Magnetic moments of Ni2BiVO6 (Cmcm)

The starting structure is that of Mg2BiVO6 (Cmcm), with Mg replaced by Ni.

Method
VASP relaxed the atoms and the lattice in PBE+U, with PBE PAW potentials (O, V_pv, Ni_pv, Bi), a 520 eV cutoff, Gaussian smearing of 0.05 eV, U = 3.25 eV on V d, U = 6.2 eV on Ni d and 4×4×4 k-points along the computed cell's own vectors. r2SCAN was run once at that geometry, with no U, from the same starting spins. The spins are collinear and spin–orbit coupling is left out, so no moment has an orbital part. An atom's moment is the part within a sphere round it, so the atoms' moments needn't add up to the cell's. In a test, such moments on V to Ni lay typically 0.2 to 0.4 μB from measured ordered moments. In a test, a search of spin orders like the one below ended with antiparallel spins for three in four known antiferromagnets, and with parallel ones for seven in eight ferromagnets.

Computing times, on virtual CPUs of a shared server
Method | k-points | Work | Runs | Total CPU time
PBE+U (VASP) | 4×4×4 | 1 cell of 20 atoms, relaxed | 12 | 6.8 h
r2SCAN (VASP) | 4×4×4 | 1 cell of 20 atoms, fixed geometry | 1 | 60 min
A total includes any relaxation, mostly from another method's geometry, and further runs for band edges, spin states, other properties or references, whose cells and meshes can differ.

The PBE+U formation energy is against the pure elements, each relaxed by the same method but with no U on V or Ni. It includes the fitted corrections of Wang et al. (2021) that the Materials Project uses: −0.687 eV for each O, −1.700 eV for each V and −2.541 eV for each Ni. In a test on known compounds, such values lay typically 0.05 eV per atom from measured enthalpies, and over 0.18 in one case of ten. It doesn't show whether the crystal is stable against other compounds.

Results
Property | Method and value
Net spin moment of the 20-atom cell | PBE+U gives 0.00 μB, r2SCAN gives 0.00 μB
Formation energy | PBE+U gives −1.763 eV/atom
Volume | PBE+U gives 13.48 Å³ per atom

In PBE+U the state given has antiparallel spins that cancel, and a gap at the computed k-points. Its spins started with sizes of 1 μB on Ni. The crystal was first relaxed from a start with parallel spins, and two other patterns of signs were then tried at that geometry. The lower lay 6 meV per atom of Ni below the first state, so it was relaxed in its turn and is the one given. The first had parallel spins, with a net moment of 8.00 μB for this cell. So small a difference leaves the true order open. The relaxation kept the symmetry of the atoms and their starting spins. Any distortions of under 0.02 Å were then averaged out.

Structure
The crystal is orthorhombic (Cmcm). Its 20-atom cell in extended XYZ format, in Å:
20
Lattice="3.9644 -6.1991 0 3.9644 6.1991 0 0 0 5.4872" pbc="T T T"
O 5.371 3.484 1.372
O 2.558 -3.484 4.115
O 5.371 -3.484 4.115
O 2.558 3.484 1.372
O 3.964 -1.473 2.681
O 3.964 1.473 5.424
O 3.964 1.473 2.807
O 3.964 -1.473 0.063
O 1.352 0 0
O 6.577 0 2.744
O 1.352 0 2.744
O 6.577 0 0
V 3.964 2.511 1.372
V 3.964 -2.511 4.115
Ni 2.475 -1.037 1.372
Ni 5.453 1.037 4.115
Ni 5.453 -1.037 1.372
Ni 2.475 1.037 4.115
Bi 3.964 5.026 4.115
Bi 3.964 -5.026 1.372

Spin moments in μB, in the same order of atoms:
PBE+U: 0.02 0.02 −0.02 −0.02 0.00 0.00 0.00 0.00 0.00 0.00 0.00 0.00 0.00 0.00 1.78 1.78 −1.78 −1.78 0.00 0.00
r2SCAN: 0.05 0.05 −0.05 −0.05 0.00 0.00 0.00 0.00 0.00 0.00 0.00 0.00 0.00 0.00 1.66 1.66 −1.66 −1.66 0.00 0.00